Relaxed structures: ZnSO4

In ZnSO4, every Zn atom was replaced by Ca or Hg. Each began in the structure of ZnSO4, and the atoms and the lattice relaxed within its symmetry.

CaSO4 (F-43m), relaxed in PBEsol (Quantum ESPRESSO):
{"group": "F-43m", "cell": {"a": 8.463}, "sites": [["Ca", "4c", 0.25, 0.25, 0.25], ["O", "16e", 0.1011, 0.1011, 0.1011], ["S", "4a", 0, 0, 0]]}

HgSO4 (F-43m), unstable to distortion according to a learned potential, relaxed in PBEsol (Quantum ESPRESSO):
{"group": "F-43m", "cell": {"a": 8.426}, "sites": [["Hg", "4c", 0.25, 0.25, 0.25], ["O", "16e", 0.1013, 0.1013, 0.1013], ["S", "4a", 0, 0, 0]]}
